Ag2CoGaF7 (Imma)

The starting structure is that of Na2ZnAlF7 (Imma), with Zn replaced by Co, Al replaced by Ga, and Na replaced by Ag.

Method
VASP relaxed the atoms and the lattice in PBE+U, with PBE PAW potentials (F, Co, Ga_d, Ag), a 520 eV cutoff, Gaussian smearing of 0.05 eV, U = 3.32 eV on Co d and 4×4×4 k-points along the computed cell's own vectors. r2SCAN was run once at that geometry, with no U, from the same starting spins. The spins are collinear and spin–orbit coupling is left out, so no moment has an orbital part. An atom's moment is the part within a sphere round it, so the atoms' moments needn't add up to the cell's. In a test, such moments on V to Ni lay typically 0.2 to 0.4 μB from measured ordered moments. In a test, a search of spin orders like the one below ended with antiparallel spins for three in four known antiferromagnets, and with parallel ones for seven in eight ferromagnets.

Computing times, on virtual CPUs of a shared Intel Xeon server
Method | k-points | Work | Runs | Total CPU time
PBE+U (VASP) | 4×4×4 | 1 cell of 22 atoms, relaxed | 5 | 4.4 h
r2SCAN (VASP) | 4×4×4 | 1 cell of 22 atoms, fixed geometry | 1 | 2 h
A total includes any relaxation, mostly from another method's geometry, and further runs for band edges, spin states, other properties or references, whose cells and meshes can differ.

The PBE+U formation energy is against the pure elements, each relaxed by the same method but with no U on Co. It includes the fitted corrections of Wang et al. (2021) that the Materials Project uses: −0.462 eV for each F and −1.638 eV for each Co. In a test on known compounds, such values lay typically 0.05 eV per atom from measured enthalpies, and over 0.18 in one case of ten. It doesn't show whether the crystal is stable against other compounds.

Structure
The crystal is orthorhombic (Imma). Its 22-atom cell in fractional coordinates:
a, b, c = 7.528, 7.528, 7.528 Å; α, β, γ = 121.06°, 92.04°, 116.65°
F 0.9529 0.3788 0.1964
F 0.63 0.7183 0.9116
F 0.3175 0.2435 0.6964
F 0.6933 0.2817 0.4116
F 0.6825 0.7565 0.3036
F 0.3067 0.7183 0.5884
F 0.9529 0.7565 0.574
F 0.0976 0.8476 0.25
F 0.9024 0.1524 0.75
F 0.0471 0.6212 0.8036
F 0.6825 0.3788 0.926
F 0.0471 0.2435 0.426
F 0.3175 0.6212 0.074
F 0.37 0.2817 0.0884
Co 0 0 0.5
Co 0 0.5 0
Ga 0.5 0.5 0
Ga 0 0.5 0.5
Ag 0 0 0
Ag 0.5 0.5 0.5
Ag 0.5 0 0
Ag 0.5 0 0.5

Spin moments in μB, in the same order of atoms:
PBE+U: −0.02 0.00 0.02 0.00 0.02 0.00 0.02 0.00 0.00 −0.02 −0.02 0.02 −0.02 0.00 2.79 −2.79 0.00 0.00 0.00 0.00 0.00 0.00
r2SCAN: −0.02 0.00 0.02 0.00 0.02 0.00 0.02 0.00 0.00 −0.02 −0.02 0.02 −0.02 0.00 2.76 −2.76 0.00 0.00 0.00 0.00 0.00 0.00

Results
Property | Method and value
Net spin moment of the 22-atom cell | PBE+U gives 0.00 μB, r2SCAN gives 0.00 μB
Formation energy | PBE+U gives −2.174 eV/atom
Volume | PBE+U gives 13.92 Å³ per atom

In PBE+U the state given has antiparallel spins that cancel, and a gap at the computed k-points. Its spins started with sizes of 4 μB on Co. The crystal was first relaxed from a start with parallel spins, and one other pattern of signs was then tried at that geometry. That lay 6 meV per atom of Co below the first state, so it was relaxed in its turn and is the one given. The first had parallel spins, with a net moment of 6.00 μB for this cell. So small a difference leaves the true order open. The relaxation kept the symmetry of the atoms and their starting spins. Any distortions of under 0.02 Å were then averaged out.